Tetragonal MnPtAgPb from first principles

This crystal was modelled from MnCoAgGe (F-43m; itself made from MnPd2Ge by substitution) by replacing Co by Pt, then replacing Ge by Pb, then rearranging the Pt and Ag atoms into a pattern of space group P-42m.

VASP relaxed the cell in PBEsol, with PBE PAW potentials (Mn_pv, Ag, Pt, Pb_d), a 500 eV cutoff, Gaussian smearing of 0.1 eV. A copy was also relaxed with the machine-learned potential SevenNet-0.

Computing times, on virtual CPUs of a shared server
Method | k-points | One run
PBEsol (VASP) | 5×5×5 | 3.4 min on 12 CPUs
SevenNet-0 | n/a | under 1 s on 1 CPU
One run is the wall time to compute the 16-atom cell from scratch, at fixed geometry with those k-points, plus any analysis of its bands, orbitals and charges, which differs between methods.

A machine-learned potential finds that this structure, once disturbed, distorts and gains at least 17 meV per atom. The density of states is a broadened average over interpolated bands, and can be 20% or more from the value at the Fermi level itself. The formation energy's elemental references include antiferromagnetic fcc Mn. Bulk MnPtAgPb (P-42m order) was computed with parallel spins. At its relaxed geometry under PBEsol, one antiparallel start ends within 15 meV per magnetic atom, so the true order is left open.

data_MnPtAgPb
_symmetry_space_group_name_H-M 'P-42m'
_symmetry_Int_Tables_number 111
_cell_length_a 6.952
_cell_length_b 6.952
_cell_length_c 5.898
_cell_angle_alpha 90
_cell_angle_beta 90
_cell_angle_gamma 90
loop_
_atom_site_label
_atom_site_fract_x
_atom_site_fract_y
_atom_site_fract_z
Mn1 0.2528 0.2528 0.2663
Pt1 0 0 0
Pt2 0 0.5 0.5
Ag1 0.5 0.5 0
Pb1 0.2496 0.7504 0.2479
Pt3 0.5 0.5 0.5
Ag2 0 0.5 0
Ag3 0 0 0.5

Property | PBEsol | SevenNet-0
Formation energy (eV/atom) | 0.132 | 0.086
Spin moment per atom (μB) | 1.04 | n/a
Volume per atom (Å³) | 17.81 | 18.87
Density of states within 0.4 eV of E_F (states/eV per atom) | 0.44 | n/a

It has no band gap in PBEsol.

At 0 K, SevenNet-0 finds it unstable, with imaginary vibration at the zone centre (down to 42i cm⁻¹). In PBEsol another ordering, of space group F-43m, lies 16 meV/atom lower.